Relaxed structures: La2Ti2O7

One point defect at a time was put into La2Ti2O7: La vacancy (7-fold site); F interstitial. The perfect cell has 44 atoms. Its lattice was held, and the atoms relaxed.

La2Ti2O7 (Cmc21), relaxed in PBE:
{"group": "Cmc2_1", "cell": {"a": 3.896, "b": 25.842, "c": 5.686}, "sites": [["La", "4a", 0, 0.2973, 0.3506], ["La", "4a", 0, 0.4494, 0.7675], ["O", "4a", 0, 0.0134, 0.0139], ["O", "4a", 0, 0.0916, 0.4349], ["O", "4a", 0, 0.1196, 0.9345], ["O", "4a", 0, 0.2013, 0.5668], ["O", "4a", 0, 0.2199, 0.0918], ["O", "4a", 0, 0.3473, 0.752], ["O", "4a", 0, 0.4504, 0.2183], ["Ti", "4a", 0, 0.0628, 0.7612], ["Ti", "4a", 0, 0.1628, 0.304]]}

A neutral La vacancy (7-fold site) in La2Ti2O7 (Cmc21), 44-atom cell, spin-polarized, relaxed in PBE:
43
Lattice="-3.8964 0 5.6864 -3.8964 0 -5.6864 -1.9482 -12.9208 0" pbc="T T T"
O -4.198 -3.106 -5.378
Ti -5.896 -8.729 -4.609
Ti -3.954 -1.713 -4.32
O -5.788 -7.253 -3.391
O -3.969 -5.15 -3.257
O -5.448 -12.653 -2.659
O -5.669 -9.78 -2.529
O -3.876 -2.351 -2.461
La -3.901 -7.746 -1.97
Ti -3.907 -4.216 -1.733
O -1.947 -4.082 -1.606
La -5.849 -1.179 -1.624
Ti -5.874 -11.189 -1.502
O -7.793 -11.548 -1.388
La -1.948 -1.259 -1.383
O -5.85 -3.841 -1.331
O -3.902 -11.592 -1.091
O -7.739 -5.675 -0.519
O -3.951 -5.68 -0.538
O -5.825 -7.717 -0.396
O -1.963 -7.682 -0.408
O -7.469 -0.398 0.067
O -4.217 -0.403 0.054
O -5.907 -10.499 0.299
O -1.9 -10.503 0.285
O -3.6 -3.122 0.34
La -1.951 -5.252 0.794
La -5.842 -5.248 0.913
Ti -5.78 -8.732 1.098
O -7.796 -8.943 1.232
La -7.8 -11.659 1.316
O -3.895 -8.808 1.407
Ti -3.842 -1.705 1.366
O -5.847 -1.683 1.55
O -1.946 -1.249 1.588
O -5.894 -7.222 2.31
O -3.823 -5.236 2.479
O -6.216 -12.668 3.019
O -6.03 -9.78 3.146
O -3.919 -2.368 3.216
La -3.88 -7.629 3.704
Ti -3.885 -4.206 3.964
Ti -5.823 -11.196 4.172

A neutral F interstitial in La2Ti2O7 (Cmc21), 44-atom cell, spin-polarized, relaxed in PBE:
45
Lattice="-3.8964 0 5.6864 -3.8964 0 -5.6864 -1.9482 -12.9208 0" pbc="T T T"
O -4.283 -3.081 -5.461
Ti -5.887 -8.695 -4.488
Ti -3.88 -1.707 -4.34
O -3.968 -5.308 -3.378
O -5.95 -7.315 -3.251
O -6.068 -12.611 -2.703
O -3.945 -2.45 -2.537
O -5.48 -9.886 -2.42
La -3.907 -7.716 -2.02
Ti -3.894 -4.288 -1.902
O -1.945 -4.174 -1.779
La -7.783 -7.958 -1.739
O -5.87 -3.941 -1.496
La -5.866 -1.363 -1.546
Ti -5.805 -11.255 -1.343
O -7.772 -11.215 -1.251
La -1.925 -1.532 -1.283
O -3.931 -11.863 -1.048
O -7.748 -5.775 -0.683
O -3.951 -5.66 -0.624
O -5.714 -7.755 -0.29
O -2.073 -7.722 -0.31
O -7.612 -0.395 -0.026
O -4.263 -0.391 0.138
O -3.368 -3.036 0.164
O -5.799 -10.554 0.474
O -1.974 -10.562 0.47
La -1.942 -5.231 0.672
La -5.84 -5.275 0.823
F -5.766 -2.682 0.965
O -7.792 -8.804 1.244
Ti -5.796 -8.697 1.228
Ti -3.83 -1.765 1.316
La -3.895 -11.622 1.462
La -7.778 -11.482 1.455
O -1.946 -1.242 1.523
O -3.9 -9.116 1.695
O -3.81 -5.089 2.213
O -6.193 -0.733 2.194
O -5.742 -7.273 2.435
O -5.659 -12.561 2.932
O -3.946 -2.381 3.133
O -6.227 -9.896 3.264
Ti -3.86 -4.302 3.792
Ti -5.891 -11.325 4.299
